Crystal record: LaYSc2Sb2 (Imma)

This crystal was derived from YScSb (P4/nmm) by replacing 50% of the Y by La in an ordered pattern.

Structure relaxed by r2SCAN in our DFT code. Relaxed separately: the hybrid HSE06 (our DFT code), PBEsol (our DFT code) and the machine-learned potential SevenNet-l3i5.

Computing times, on virtual CPUs of a shared AMD EPYC server
Method | k-points | One run
r2SCAN (our DFT code) | 5×5×5 | 2 min on 1 CPU
PBEsol (our DFT code) | 5×5×5 | 64 s on 1 CPU
rSCAN (VASP) | 5×5×5 | not given
HSE06 (our DFT code) | 5×5×5 | 68 s on 8 CPUs
SevenNet-l3i5 | n/a | under 1 s on 1 CPU
One run is the wall time to compute the 12-atom cell from scratch, at fixed geometry with those k-points, plus any analysis of its bands, orbitals and charges, which differs between methods.

HSE06 tends to make a metal's bands too wide and its moments too large, so a GGA is often nearer to measurement. The density of states is a broadened average over interpolated bands, and can be 20% or more from the value at the Fermi level itself.

Formation energy (eV/atom): r2SCAN gives −1.009, HSE06 gives −1.025, PBEsol gives −0.906, SevenNet-l3i5 gives −0.887
Volume per atom (Å³): r2SCAN gives 27.22, HSE06 gives 27.00, PBEsol gives 26.20, SevenNet-l3i5 gives 27.42
Bulk modulus (GPa): HSE06 gives 71, PBEsol gives 72, SevenNet-l3i5 gives 66
Density of states within 0.4 eV of E_F (states/eV per atom): r2SCAN gives 0.89, HSE06 gives 0.66, PBEsol gives 1.06
Shear modulus (GPa): HSE06 gives 44, PBEsol gives 38, SevenNet-l3i5 gives 25
Debye temperature from elasticity (K): HSE06 gives 303, PBEsol gives 284, SevenNet-l3i5 gives 233

It has no band gap in r2SCAN. It has none in HSE06 either.

At 0 K, r2SCAN finds no imaginary vibration at the zone centre. Its r2SCAN energy of mixing from YScSb and LaScSb in the P4/nmm structure is +18 meV/atom.

The crystal is orthorhombic (Imma). Its primitive cell in POSCAR format:
LaYSc2Sb2
1.0
-4.4202 4.4202 0
-4.4282 -4.4282 0
4.4242 0.004 8.3447
Sc La Y Sb
4 2 2 4
Direct
0.9994 0 0
0.5006 0.5 0
0.9994 0.5 0
0.5006 0 0
0.9267 0.9267 0.3534
0.5733 0.0733 0.6466
0.4233 0.4233 0.3466
0.0767 0.5767 0.6534
0.1252 0.1252 0.7505
0.6201 0.6201 0.7402
0.3748 0.8748 0.2495
0.8799 0.3799 0.2598